Relaxed structures: In2Ga3Al2N7

In In2Ga3Al2N7, one N atom in 21 (next to 3 Al and 1 Ga) was replaced by C or Se. All runs used one cell of 42 atoms, in which the atoms and the lattice relaxed.

In2Ga3Al2N7 (Cm), relaxed in r2SCAN+D3(BJ)-ATM:
{"group": "Cm", "cell": {"a": 10.788, "b": 3.237, "c": 9.733, "beta": 95.57}, "sites": [["Al", "2a", 0.065, 0.5, 0.2923], ["Al", "2a", 0.1388, 0, 0.5563], ["Ga", "2a", 0.0041, 0, 0.0025], ["Ga", "2a", 0.3551, 0.5, 0.4408], ["Ga", "2a", 0.4358, 0, 0.7087], ["In", "2a", 0.2171, 0.5, 0.8405], ["In", "2a", 0.2855, 0, 0.1546], ["N", "2a", 0.0288, 0, 0.3889], ["N", "2a", 0.1029, 0.5, 0.6475], ["N", "2a", 0.1743, 0, 0.9649], ["N", "2a", 0.237, 0.5, 0.279], ["N", "2a", 0.3157, 0, 0.5438], ["N", "2a", 0.4125, 0.5, 0.818], ["N", "2a", 0.4773, 0, 0.1123]]}

C substituting for N (next to 3 Al and 1 Ga) in In2Ga3Al2N7 (Cm), 1 in 21, spin-polarized, relaxed in r2SCAN:
42
Lattice="-5.4378 -4.8962 -0.0155 5.4378 -4.8962 0.0155 -0.9609 0 9.6662" pbc="T T T"
Ga 0.049 -6.52 0.018
Ga -5.377 -4.896 0.014
Ga 0.049 -3.272 0.018
N -0.337 -8.156 1.082
N -0.377 -4.896 1.073
N -0.337 -1.637 1.082
In 2.982 -6.514 1.5
In -2.497 -4.896 1.499
In 2.982 -3.279 1.5
N -3.107 -6.553 2.679
N 2.261 -4.896 2.668
N -3.107 -3.24 2.679
Al 0.452 -8.083 2.84
Al 0.405 -4.896 2.819
Al 0.452 -1.709 2.84
C -5.574 -4.896 3.709
N -0.064 -6.493 3.773
N -0.064 -3.299 3.773
Ga 3.382 -4.896 4.245
Ga -1.998 -6.541 4.259
Ga -1.998 -3.251 4.259
N 2.88 -6.535 5.279
N -2.5 -4.896 5.253
N 2.88 -3.258 5.279
Al 0.964 -6.522 5.394
Al -4.397 -4.896 5.388
Al 0.964 -3.27 5.394
N 0.491 -8.17 6.258
N 0.497 -4.896 6.281
N 0.491 -1.623 6.258
Ga -1.385 -8.172 6.84
Ga -1.385 -1.621 6.84
Ga -1.368 -4.896 6.857
N -1.739 -6.534 7.898
N 3.701 -4.896 7.925
N -1.739 -3.259 7.898
In -3.877 -6.531 8.124
In 1.566 -4.896 8.139
In -3.877 -3.261 8.124
N 0.969 -6.527 9.331
N -4.464 -4.896 9.31
N 0.969 -3.265 9.331

C substituting for N (next to 3 Al and 1 Ga) in In2Ga3Al2N7 (Cm), 1 in 21, spin-polarized, relaxed in PBEsol:
42
Lattice="-5.4335 -4.8938 -0.0147 5.4335 -4.8938 0.0147 -0.9615 0 9.6644" pbc="T T T"
Ga 0.045 -6.516 0.017
Ga -5.38 -4.894 0.012
Ga 0.045 -3.272 0.017
N -0.343 -8.151 1.072
N -0.38 -4.894 1.068
N -0.343 -1.637 1.072
In 2.98 -6.509 1.5
In -2.495 -4.894 1.499
In 2.98 -3.279 1.5
N -3.101 -6.55 2.674
N 2.265 -4.894 2.671
N -3.101 -3.238 2.674
Al 0.446 -8.094 2.838
Al 0.401 -4.894 2.82
Al 0.446 -1.694 2.838
C -5.557 -4.894 3.719
N -0.066 -6.493 3.77
N -0.066 -3.294 3.77
Ga 3.401 -4.894 4.246
Ga -1.995 -6.537 4.259
Ga -1.995 -3.251 4.259
N 2.883 -6.532 5.277
N -2.498 -4.894 5.252
N 2.883 -3.255 5.277
Al 0.966 -6.52 5.392
Al -4.405 -4.894 5.382
Al 0.966 -3.268 5.392
N 0.491 -8.16 6.269
N 0.496 -4.894 6.283
N 0.491 -1.627 6.269
Ga -1.385 -8.166 6.841
Ga -1.385 -1.621 6.841
Ga -1.371 -4.894 6.854
N -1.743 -6.529 7.896
N 3.693 -4.894 7.922
N -1.743 -3.259 7.896
In -3.875 -6.529 8.127
In 1.563 -4.894 8.136
In -3.875 -3.259 8.127
N 0.967 -6.521 9.331
N -4.463 -4.894 9.31
N 0.967 -3.266 9.331

C substituting for N (next to 3 Al and 1 Ga) in In2Ga3Al2N7 (Cm), 1 in 21, spin-polarized, relaxed in r2SCAN+D3(BJ)-ATM:
42
Lattice="-5.4266 -4.8852 -0.0161 5.4266 -4.8852 0.0161 -0.9578 0 9.6422" pbc="T T T"
Ga 0.049 -6.506 0.019
Ga -5.366 -4.885 0.014
Ga 0.049 -3.265 0.019
N -0.336 -8.137 1.079
N -0.376 -4.885 1.07
N -0.336 -1.633 1.079
In 2.977 -6.499 1.497
In -2.492 -4.885 1.496
In 2.977 -3.271 1.497
N -3.101 -6.538 2.673
N 2.256 -4.885 2.664
N -3.101 -3.232 2.673
Al 0.451 -8.065 2.833
Al 0.402 -4.885 2.813
Al 0.451 -1.705 2.833
C -5.564 -4.885 3.698
N -0.065 -6.479 3.763
N -0.065 -3.291 3.763
Ga 3.375 -4.885 4.237
Ga -1.993 -6.527 4.25
Ga -1.993 -3.243 4.25
N -2.494 -4.885 5.241
N 2.874 -6.52 5.269
N 2.874 -3.25 5.269
Al 0.963 -6.508 5.379
Al -4.388 -4.885 5.372
Al 0.963 -3.263 5.379
N 0.491 -8.151 6.241
N 0.491 -1.619 6.241
N 0.496 -4.885 6.264
Ga -1.38 -8.154 6.824
Ga -1.364 -4.885 6.841
Ga -1.38 -1.617 6.824
N -1.733 -6.519 7.878
N 3.696 -4.885 7.907
N -1.733 -3.251 7.878
In -3.866 -6.517 8.101
In 1.565 -4.885 8.117
In -3.866 -3.254 8.101
N 0.969 -6.512 9.308
N -4.453 -4.885 9.286
N 0.969 -3.258 9.308

Se substituting for N (next to 3 Al and 1 Ga) in In2Ga3Al2N7 (Cm), 1 in 21, relaxed in r2SCAN:
42
Lattice="-5.4864 -4.9395 0.0077 5.4864 -4.9395 -0.0077 -1.0114 0 9.8407" pbc="T T T"
N -0.317 -8.178 1.021
N -0.317 -1.701 1.021
N -0.385 -4.939 1.091
In 3.056 -6.532 1.482
In -2.518 -4.939 1.524
In 3.056 -3.347 1.482
Al 0.542 -7.908 2.677
N -3.102 -6.648 2.699
N 2.238 -4.939 2.702
N -3.102 -3.231 2.699
Al 0.542 -1.971 2.677
Al 0.37 -4.939 2.856
N -0.081 -6.539 3.838
Se -5.632 -4.939 3.8
N -0.081 -3.34 3.838
Ga -2.058 -6.601 4.331
Ga -2.058 -3.278 4.331
Ga 3.047 -4.939 4.432
N 2.838 -6.625 5.388
N -2.532 -4.939 5.356
N 2.838 -3.254 5.388
Al 0.905 -6.612 5.528
Al 0.905 -3.267 5.528
Al -4.373 -4.939 5.8
N 0.473 -4.939 6.377
N 0.466 -8.226 6.454
N 0.466 -1.653 6.454
Ga -1.436 -8.236 6.999
Ga -1.4 -4.939 6.98
Ga -1.436 -1.643 6.999
N -1.788 -6.575 8.025
N 3.696 -4.939 8.035
N -1.788 -3.304 8.025
In 1.548 -4.939 8.27
In -3.931 -6.612 8.361
In -3.931 -3.267 8.361
N 0.946 -6.552 9.504
N -4.543 -4.939 9.508
N 0.946 -3.327 9.504
Ga -0.952 -6.54 9.807
Ga -6.423 -4.939 9.843
Ga -0.952 -3.339 9.807

Se substituting for N (next to 3 Al and 1 Ga) in In2Ga3Al2N7 (Cm), 1 in 21, relaxed in PBEsol:
42
Lattice="-5.4825 -4.9393 0.0064 5.4825 -4.9393 -0.0064 -1.0083 0 9.8293" pbc="T T T"
N -0.322 -8.182 1.012
N -0.322 -1.697 1.012
N -0.388 -4.939 1.084
In 3.055 -6.533 1.482
In -2.516 -4.939 1.519
In 3.055 -3.346 1.482
Al 0.543 -7.904 2.668
N -3.092 -6.644 2.693
N 2.241 -4.939 2.694
N -3.092 -3.234 2.693
Al 0.543 -1.975 2.668
Al 0.368 -4.939 2.851
N -0.082 -6.539 3.836
Se -5.626 -4.939 3.792
N -0.082 -3.34 3.836
Ga -2.052 -6.601 4.327
Ga -2.052 -3.278 4.327
Ga 3.047 -4.939 4.43
N -2.522 -4.939 5.347
N 2.842 -6.627 5.384
N 2.842 -3.252 5.384
Al 0.907 -6.612 5.524
Al 0.907 -3.266 5.524
Al -4.364 -4.939 5.797
N 0.477 -4.939 6.375
N 0.465 -8.225 6.453
N 0.465 -1.653 6.453
Ga -1.436 -8.236 6.993
Ga -1.399 -4.939 6.973
Ga -1.436 -1.642 6.993
N -1.789 -6.574 8.016
N 3.691 -4.939 8.028
N -1.789 -3.304 8.016
In 1.548 -4.939 8.263
In -3.927 -6.611 8.352
In -3.927 -3.267 8.352
N 0.949 -6.552 9.495
N -4.537 -4.939 9.495
N 0.949 -3.326 9.495
Ga -0.953 -6.54 9.794
Ga -6.42 -4.939 9.829
Ga -0.953 -3.339 9.794

Se substituting for N (next to 3 Al and 1 Ga) in In2Ga3Al2N7 (Cm), 1 in 21, relaxed in r2SCAN+D3(BJ)-ATM:
42
Lattice="-5.4743 -4.928 0.0075 5.4743 -4.928 -0.0075 -1.0088 0 9.8166" pbc="T T T"
N -0.316 -8.16 1.017
N -0.316 -1.696 1.017
N -0.384 -4.928 1.088
In 3.051 -6.516 1.479
In -2.512 -4.928 1.521
In 3.051 -3.34 1.479
Al 0.54 -7.889 2.67
N -3.095 -6.632 2.694
N 2.232 -4.928 2.696
N -3.095 -3.224 2.694
Al 0.54 -1.967 2.67
Al 0.367 -4.928 2.849
N -0.082 -6.524 3.829
Se -5.621 -4.928 3.79
N -0.082 -3.332 3.829
Ga -2.053 -6.586 4.322
Ga -2.053 -3.27 4.322
Ga 3.04 -4.928 4.423
N -2.526 -4.928 5.343
N 2.832 -6.61 5.376
N 2.832 -3.246 5.376
Al 0.902 -6.597 5.513
Al 0.902 -3.259 5.513
Al -4.363 -4.928 5.785
N 0.464 -8.207 6.438
N 0.473 -4.928 6.359
N 0.464 -1.649 6.438
Ga -1.432 -8.217 6.982
Ga -1.397 -4.928 6.963
Ga -1.432 -1.639 6.982
N -1.783 -6.559 8.006
N 3.69 -4.928 8.016
N -1.783 -3.297 8.006
In 1.546 -4.928 8.248
In -3.921 -6.596 8.339
In -3.921 -3.26 8.339
N 0.946 -6.537 9.48
N -4.532 -4.928 9.485
N 0.946 -3.319 9.48
Ga -0.95 -6.524 9.783
Ga -6.409 -4.928 9.819
Ga -0.95 -3.332 9.783
